Relaxed structures: Li6PO5Cl

One point defect at a time was put into Li6PO5Cl: Li vacancy; Cl interstitial. The perfect cell has 52 atoms. Its lattice was held, and the atoms relaxed.

Li6PO5Cl (F-43m), relaxed in r2SCAN:
{"group": "F-43m", "cell": {"a": 8.207}, "sites": [["Cl", "4d", 0.25, 0.25, 0.75], ["Li", "24f", 0, 0, 0.2334], ["O", "4a", 0, 0, 0], ["O", "16e", 0.1414, 0.1414, 0.3586], ["P", "4c", 0.25, 0.25, 0.25]]}

Li6PO5Cl (F-43m), relaxed in r2SCAN+D3(BJ):
{"group": "F-43m", "cell": {"a": 8.145}, "sites": [["Cl", "4d", 0.25, 0.25, 0.75], ["Li", "24f", 0, 0, 0.2336], ["O", "4a", 0, 0, 0], ["O", "16e", 0.1408, 0.1408, 0.3592], ["P", "4c", 0.25, 0.25, 0.25]]}

A neutral Li vacancy in Li6PO5Cl (F-43m), 52-atom cell, spin-polarized, relaxed in r2SCAN:
{"group": "Cmm2", "cell": {"a": 11.607, "b": 11.607, "c": 8.207}, "sites": [["Cl", "4d", 0.2418, 0.5, 0.2374], ["Cl", "4e", 0, 0.245, 0.7552], ["Li", "2a", 0, 0, 0.231], ["Li", "2a", 0, 0, 0.7666], ["Li", "2b", 0, 0.5, 0.7327], ["Li", "4c", 0.25, 0.25, 0.268], ["Li", "4c", 0.25, 0.25, 0.7317], ["Li", "8f", 0.1137, 0.119, 0.9949], ["Li", "8f", 0.1258, 0.1408, 0.5122], ["Li", "8f", 0.1284, 0.3843, 0.0219], ["Li", "8f", 0.1403, 0.3751, 0.4795], ["O", "2a", 0, 0, 0.9978], ["O", "2b", 0, 0.5, 0.9921], ["O", "4c", 0.25, 0.25, 0.499], ["O", "4d", 0.1406, 0, 0.6423], ["O", "4d", 0.1437, 0.5, 0.6369], ["O", "4e", 0, 0.1362, 0.3588], ["O", "4e", 0, 0.3522, 0.3667], ["O", "8f", 0.1085, 0.2476, 0.1445], ["O", "8f", 0.2485, 0.3916, 0.8584], ["P", "4d", 0.2497, 0, 0.7493], ["P", "4e", 0, 0.2475, 0.255]]}

A neutral Li vacancy in Li6PO5Cl (F-43m), 52-atom cell, spin-polarized, relaxed in PBEsol:
{"group": "Cmm2", "cell": {"a": 11.61, "b": 11.61, "c": 8.21}, "sites": [["Cl", "4d", 0.2439, 0.5, 0.2414], ["Cl", "4e", 0, 0.2376, 0.7526], ["Li", "2a", 0, 0, 0.2312], ["Li", "2a", 0, 0, 0.7651], ["Li", "2b", 0, 0.5, 0.7494], ["Li", "4c", 0.25, 0.25, 0.2656], ["Li", "4c", 0.25, 0.25, 0.7336], ["Li", "8f", 0.1155, 0.1196, 0.9947], ["Li", "8f", 0.1217, 0.3879, 0.0196], ["Li", "8f", 0.1259, 0.1396, 0.5116], ["Li", "8f", 0.1396, 0.3767, 0.4796], ["O", "2a", 0, 0, 0.998], ["O", "2b", 0, 0.5, 0.9844], ["O", "4c", 0.25, 0.25, 0.499], ["O", "4d", 0.1413, 0.5, 0.6375], ["O", "4d", 0.1419, 0, 0.6422], ["O", "4e", 0, 0.1355, 0.3581], ["O", "4e", 0, 0.3521, 0.368], ["O", "8f", 0.1088, 0.2484, 0.1432], ["O", "8f", 0.2472, 0.3911, 0.8598], ["P", "4d", 0.2484, 0.5, 0.7502], ["P", "4e", 0, 0.2477, 0.2542]]}

A neutral Li vacancy in Li6PO5Cl (F-43m), 52-atom cell, spin-polarized, relaxed in r2SCAN+D3(BJ):
{"group": "Cmm2", "cell": {"a": 11.519, "b": 11.519, "c": 8.145}, "sites": [["Cl", "4d", 0.2425, 0.5, 0.2384], ["Cl", "4e", 0, 0.2461, 0.756], ["Li", "2a", 0, 0, 0.2313], ["Li", "2a", 0, 0, 0.7663], ["Li", "2b", 0, 0.5, 0.7338], ["Li", "4c", 0.25, 0.25, 0.2677], ["Li", "4c", 0.25, 0.25, 0.732], ["Li", "8f", 0.1137, 0.1194, 0.9944], ["Li", "8f", 0.1255, 0.1412, 0.5129], ["Li", "8f", 0.1285, 0.3847, 0.0225], ["Li", "8f", 0.1408, 0.3759, 0.4782], ["O", "2a", 0, 0, 0.9976], ["O", "2b", 0, 0.5, 0.9935], ["O", "4c", 0.25, 0.25, 0.499], ["O", "4d", 0.1399, 0, 0.6416], ["O", "4d", 0.1431, 0.5, 0.636], ["O", "4e", 0, 0.1361, 0.3597], ["O", "4e", 0, 0.3537, 0.3663], ["O", "8f", 0.1091, 0.2476, 0.1437], ["O", "8f", 0.2484, 0.391, 0.859], ["P", "4d", 0.2498, 0, 0.7492], ["P", "4e", 0, 0.2478, 0.2548]]}

A neutral Cl interstitial in Li6PO5Cl (F-43m), 52-atom cell, spin-polarized, relaxed in r2SCAN:
{"group": "P-43m", "cell": {"a": 8.207}, "sites": [["Cl", "1b", 0.5, 0.5, 0.5], ["Cl", "4e", 0.2553, 0.2553, 0.7447], ["Li", "6f", 0, 0, 0.2257], ["Li", "6g", 0.228, 0.5, 0.5], ["Li", "12h", 0, 0.2615, 0.5], ["O", "1a", 0, 0, 0], ["O", "3c", 0, 0.5, 0.5], ["O", "4e", 0.3397, 0.3397, 0.3397], ["O", "12i", 0.1289, 0.1289, 0.3484], ["P", "4e", 0.2343, 0.2343, 0.2343]]}

A neutral Cl interstitial in Li6PO5Cl (F-43m), 52-atom cell, spin-polarized, relaxed in PBEsol:
{"group": "P-43m", "cell": {"a": 8.21}, "sites": [["Cl", "1b", 0.5, 0.5, 0.5], ["Cl", "4e", 0.2555, 0.2555, 0.7445], ["Li", "6f", 0, 0, 0.2257], ["Li", "6g", 0.2278, 0.5, 0.5], ["Li", "12h", 0, 0.2622, 0.5], ["O", "1a", 0, 0, 0], ["O", "3c", 0, 0.5, 0.5], ["O", "4e", 0.3407, 0.3407, 0.3407], ["O", "12i", 0.1287, 0.1287, 0.3493], ["P", "4e", 0.2345, 0.2345, 0.2345]]}

A neutral Cl interstitial in Li6PO5Cl (F-43m), 52-atom cell, spin-polarized, relaxed in r2SCAN+D3(BJ):
{"group": "P-43m", "cell": {"a": 8.145}, "sites": [["Cl", "1b", 0.5, 0.5, 0.5], ["Cl", "4e", 0.2551, 0.2551, 0.7449], ["Li", "6f", 0, 0, 0.2257], ["Li", "6g", 0.2278, 0.5, 0.5], ["Li", "12h", 0, 0.2616, 0.5], ["O", "1a", 0, 0, 0], ["O", "3c", 0, 0.5, 0.5], ["O", "4e", 0.3402, 0.3402, 0.3402], ["O", "12i", 0.1284, 0.1284, 0.3494], ["P", "4e", 0.2342, 0.2342, 0.2342]]}
